Cubic CsRbHfCl6 from first principles

CsRbHfCl6 was modelled from CsRbZrCl6 (F-43m; itself made from Cs2ZrCl6 by substitution) by replacing Zr by Hf.

The geometry is from PBE (VASP, 450 eV cutoff) under symmetry constraints. Single-point runs followed with the hybrid HSE06 (VASP) and r2SCAN (VASP). Values from the machine-learned potential SevenNet-l3i5 follow a separate relaxation.

Computing times, on virtual CPUs of a shared server
Method | k-points | One run
PBE (VASP) | 4×4×4 | 96 s on 1 CPU
r2SCAN (VASP) | 4×4×4 | 6.8 min on 1 CPU
HSE06 (VASP) | 2×2×2 | 88 s on 4 CPUs
SevenNet-l3i5 | n/a | under 1 s on 1 CPU
One run is the wall time to compute the 9-atom cell from scratch, at fixed geometry with those k-points, plus any analysis of its bands, orbitals and charges, which differs between methods.

data_CsRbHfCl6
_symmetry_space_group_name_H-M 'F-43m'
_symmetry_Int_Tables_number 216
_cell_length_a 10.578
_cell_length_b 10.578
_cell_length_c 10.578
_cell_angle_alpha 90
_cell_angle_beta 90
_cell_angle_gamma 90
loop_
_atom_site_label
_atom_site_fract_x
_atom_site_fract_y
_atom_site_fract_z
Cl1 0 0 0.2328
Rb1 0.25 0.25 0.25
Hf1 0 0 0
Cs1 0.25 0.25 0.75

Hf has 6 Cl at 2.46 Å.

At 0 K, PBE finds no imaginary vibration at the zone centre.

Band gap (eV): PBE gives 4.21, HSE06 gives 5.56, r2SCAN gives 4.66
Formation energy (eV/atom): PBE gives −2.047, SevenNet-l3i5 gives −2.055
Volume per atom (Å³): PBE gives 32.88, SevenNet-l3i5 gives 33.12
Bulk modulus (GPa): PBE gives 9, SevenNet-l3i5 gives 10
Mean electronic permittivity: PBE gives 2.72
Shear modulus (GPa): PBE gives 5, SevenNet-l3i5 gives 4
Debye temperature from elasticity (K): PBE gives 120, SevenNet-l3i5 gives 110
Highest TO phonon at Γ (cm⁻¹): PBE gives 318, SevenNet-l3i5 gives 317

In PBE the gap is nearly direct; the valence edge is mainly Cl p; the conduction edge is mainly Hf d.